Relaxed structures: CdSnTe3

One point defect at a time was put into CdSnTe3: Cd-on-Te antisite (next to 3 Cd and 3 Sn); Te interstitial. The perfect cell has 35 atoms. Its lattice was held, and the atoms relaxed.

A neutral Cd-on-Te antisite (next to 3 Cd and 3 Sn) in CdSnTe3 (R3m), 35-atom cell, relaxed in PBE (VASP):
{"group": "R3", "cell": {"a": 11.625, "c": 27.695}, "sites": [["Cd", "3a", 0, 0, 0.5972], ["Cd", "3a", 0, 0, 0.987], ["Cd", "9b", 0.0462, 0.2369, 0.2647], ["Cd", "9b", 0.1226, 0.7191, 0.5965], ["Sn", "3a", 0, 0, 0.3996], ["Sn", "9b", 0.0491, 0.2328, 0.0646], ["Sn", "9b", 0.143, 0.71, 0.4016], ["Te", "3a", 0, 0, 0.2125], ["Te", "3a", 0, 0, 0.7964], ["Te", "9b", 0.0415, 0.2414, 0.4566], ["Te", "9b", 0.0445, 0.2287, 0.8878], ["Te", "9b", 0.0479, 0.2305, 0.6655], ["Te", "9b", 0.1333, 0.7002, 0.9976], ["Te", "9b", 0.1462, 0.7161, 0.793], ["Te", "9b", 0.1553, 0.7261, 0.2077]]}

A neutral Te interstitial in CdSnTe3 (R3m), 35-atom cell, relaxed in PBE (VASP):
36
Lattice="6.5907 -1.2684 -9.2318 2.1969 -6.3419 9.2318 -4.3938 -5.0735 -9.2318" pbc="T T T"
Te 2.173 -6.274 -12.74
Sn 0.009 -7.626 -11.177
Sn 2.251 -3.694 -11.209
Sn 4.382 -7.306 -10.975
Te 0.236 -5.105 -9.258
Te 4.276 -12.579 -9.219
Te 2.126 -8.819 -9.209
Te 4.458 -4.791 -9.219
Cd 4.36 -10.044 -7.468
Cd 2.401 -6.223 -7.469
Cd 4.218 -2.324 -7.466
Te -2.244 -6.125 -7.41
Te 2.188 -11.284 -5.963
Te 4.472 -7.54 -6
Te 2.191 -3.75 -5.948
Te 0.105 -7.365 -5.824
Te -2.258 -3.662 -5.847
Te 6.448 -3.628 -5.841
Te 2.156 -8.81 -3.615
Te 6.65 -8.807 -3.598
Te 4.388 -5.012 -3.643
Te 2.255 -1.2 -3.567
Te -0.042 -4.921 -3.504
Te -2.184 -8.824 -2.757
Sn 2.096 -6.297 -1.945
Sn 0.051 -2.391 -1.91
Sn 0.229 -10.207 -1.792
Sn 6.341 -6.334 -1.802
Te 0.055 -7.566 0.01
Te 4.213 -7.606 -0.048
Te 2.2 -3.84 -0.002
Cd 2.147 -9.078 1.703
Cd 0.001 -5.065 1.717
Cd 4.438 -5.035 1.741
Te 2.299 -6.569 3.248
Cd 2.2 -3.88 3.755
